Hexagonal Ti3Cu4SiGe from first principles

Ti3Cu4SiGe was built from Hf3Cu4Si2 (P-62m) by replacing 50% of the Si by Ge in an ordered pattern, then replacing Hf by Ti, then rearranging the Ge and Si atoms into a pattern of space group P-62c.

How was it computed?
VASP relaxed the cell in r2SCAN, with PBE PAW potentials (Si, Ti_sv, Cu, Ge_d), a 500 eV cutoff, Gaussian smearing of 0.1 eV. A copy was also relaxed with PBEsol (VASP).

Computing times, on virtual CPUs of a shared Intel Xeon server
Method | k-points | One run
r2SCAN (VASP) | 6×6×4 | not given
r2SCAN (GPAW) | 6×6×4 | 3.6 min on 8 CPUs
PBEsol (VASP) | 6×6×4 | not given
One run is the wall time to compute the 18-atom cell from scratch, at fixed geometry with those k-points, plus any analysis of its bands, orbitals and charges, which differs between methods.

The density of states is a broadened average over interpolated bands, and can be 20% or more from the value at the Fermi level itself. The k-mesh alone can make changes of about 3% in the density of states, so its trend here is hardly resolved.

Where are the atoms?
The crystal is hexagonal (P-62c). Its primitive cell in fractional coordinates:
a, b, c = 6.115, 6.115, 7.657 Å; α, β, γ = 90°, 90°, 120°
Ge 0.3333 0.6667 0.25
Ge 0.6667 0.3333 0.75
Si 0.3333 0.6667 0.75
Si 0.6667 0.3333 0.25
Cu 0 0 0
Cu 0 0 0.5
Cu 0.7605 0.0093 0.25
Cu 0.7511 0.9907 0.75
Cu 0.2489 0.2395 0.25
Cu 0.2395 0.2489 0.75
Cu 0.9907 0.7511 0.25
Cu 0.0093 0.7605 0.75
Ti 0.4165 0 0
Ti 0.4165 0 0.5
Ti 0.5835 0.5835 0
Ti 0.5835 0.5835 0.5
Ti 0 0.4165 0
Ti 0 0.4165 0.5

What does the calculation predict?
Property | Method and value
Formation energy (eV/atom) | r2SCAN gives −0.410, PBEsol gives −0.429
Volume per atom (Å³) | r2SCAN gives 13.78, PBEsol gives 13.56
Density of states within 0.4 eV of E_F (states/eV per atom) | r2SCAN gives 0.49, PBEsol gives 0.53

It has no band gap in r2SCAN, and the states at the Fermi level are mainly Ti d.

What is known of its stability?
At 0 K, the machine-learned potential PET-OMAD-S finds no imaginary vibration in a supercell of 72 atoms.